Relaxed structures: TaW3Si3Ge

Biaxial strain was applied to TaW3Si3Ge in the (100) plane. Positive strain is tensile. Indices refer to the conventional cell of the ordered crystal (Pmm2). The atoms and the rest of the lattice relaxed, so that the only stress is the imposed one.

TaW3Si3Ge (Pmm2), -0.8% biaxial strain in the (100) plane, relaxed in PBEsol (VASP):
{"group": "Pmm2", "cell": {"a": 2.755, "b": 4.805, "c": 8.977}, "sites": [["Ge", "1d", 0.5, 0.5, 0.7982], ["Si", "1a", 0, 0, 0.2052], ["Si", "1a", 0, 0, 0.6939], ["Si", "1d", 0.5, 0.5, 0.3009], ["Ta", "1c", 0.5, 0, 0.9473], ["W", "1b", 0, 0.5, 0.0598], ["W", "1b", 0, 0.5, 0.5473], ["W", "1c", 0.5, 0, 0.4474]]}

TaW3Si3Ge (Pmm2), -1.6% biaxial strain in the (100) plane, relaxed in PBEsol (VASP):
{"group": "Pmm2", "cell": {"a": 2.782, "b": 4.766, "c": 8.905}, "sites": [["Ge", "1d", 0.5, 0.5, 0.7976], ["Si", "1a", 0, 0, 0.2057], ["Si", "1a", 0, 0, 0.6944], ["Si", "1d", 0.5, 0.5, 0.3005], ["Ta", "1c", 0.5, 0, 0.9477], ["W", "1b", 0, 0.5, 0.0593], ["W", "1b", 0, 0.5, 0.5473], ["W", "1c", 0.5, 0, 0.4476]]}

TaW3Si3Ge (Pmm2), -2.4% biaxial strain in the (100) plane, relaxed in PBEsol (VASP):
{"group": "Pmm2", "cell": {"a": 2.809, "b": 4.727, "c": 8.832}, "sites": [["Ge", "1d", 0.5, 0.5, 0.7967], ["Si", "1a", 0, 0, 0.2067], ["Si", "1a", 0, 0, 0.6949], ["Si", "1d", 0.5, 0.5, 0.2999], ["Ta", "1c", 0.5, 0, 0.9482], ["W", "1b", 0, 0.5, 0.0588], ["W", "1b", 0, 0.5, 0.5469], ["W", "1c", 0.5, 0, 0.448]]}

TaW3Si3Ge (Pmm2), -2.4% biaxial strain in the (100) plane, other dimensions held, relaxed in PBEsol (VASP):
{"group": "Pmm2", "cell": {"a": 2.733, "b": 4.727, "c": 8.832}, "sites": [["Ge", "1d", 0.5, 0.5, 0.7979], ["Si", "1a", 0, 0, 0.2053], ["Si", "1a", 0, 0, 0.6947], ["Si", "1d", 0.5, 0.5, 0.3004], ["Ta", "1c", 0.5, 0, 0.9474], ["W", "1b", 0, 0.5, 0.0592], ["W", "1b", 0, 0.5, 0.5477], ["W", "1c", 0.5, 0, 0.4474]]}
